Computed properties of Pt2AgIn (P3m1)

Pt2AgIn was modelled from Pd2AgIn (P3m1; itself made from Ag by substitution) by replacing Pd by Pt.

Method
PBEsol: plane-wave DFT, gave the structure
MACE-MPA-0: machine-learned potential, relaxed for itself

Computing times, on virtual CPUs of a shared Intel Xeon (Granite Rapids) server
Method | k-points | One run
PBEsol | 14×14×4 | 55 s on 1 CPU
MACE-MPA-0 | n/a | under 1 s on 1 CPU
One run is the wall time to compute the 4-atom cell from scratch, at fixed geometry with those k-points, plus any analysis of its bands, orbitals and charges, which differs between methods.

The plasma energy is the unscreened one, from the bands' slopes on the Fermi surface, which was sampled on a fine grid of its own, and not on the k-mesh. It is not the plasmon's energy, which is shifted by transitions between bands. Among metals that have been measured, Drude fits to optical data mostly come within 10% of such values for simple and noble metals. They are up to about 40% lower for transition metals and their compounds, and lower still for strongly correlated ones. The mean over directions is a root mean square. Spin-orbit coupling can matter with Pt: in tests on metals with 5d elements, it lowered the plasma energy by 5% typically and 17% at most. The resistivity is only the part that phonons cause in a perfect, ordered crystal, by the Boltzmann equation with harmonic phonons and no thermal expansion. In tests, half of 39 compounds measured 1.2 to 2 times PBEsol's, in part from their defects. A third measured more, carbides often several times as much, and a few somewhat less. Spin-orbit coupling is left out, and can matter with Pt: in tests with Ta, W, Re, Ir and Pt, leaving it out put the resistivity 4 to 36% low. The mean over directions is the inverse of the mean conductivity, and is near a polycrystal's value.

Properties
Formation energy (eV/atom): PBEsol gives 0.021, MACE-MPA-0 gives 0.010
Volume per atom (Å³): PBEsol gives 16.72, MACE-MPA-0 gives 17.61
Resistivity from phonons at 300 K (mean over directions), in μΩ cm: PBEsol gives 15.05
Drude plasma energy (mean over directions), in eV: PBEsol gives 5.50

It has no band gap in PBEsol, and the states at the Fermi level are mainly Pt d.

Stability
At 0 K, PBEsol finds no imaginary vibration in a supercell of 72 atoms. In PBEsol it is unstable against its elements.

Structure
{"space_group": "P3m1 (No. 156)", "abc_angstrom": [2.907, 2.907, 9.14], "angles": [90, 90, 120], "sites": [["Pt", "1a", 0, 0, 0.0001], ["Pt", "1c", 0.6667, 0.3333, 0.7539], ["Ag", "1a", 0, 0, 0.5047], ["In", "1b", 0.3333, 0.6667, 0.2413]]}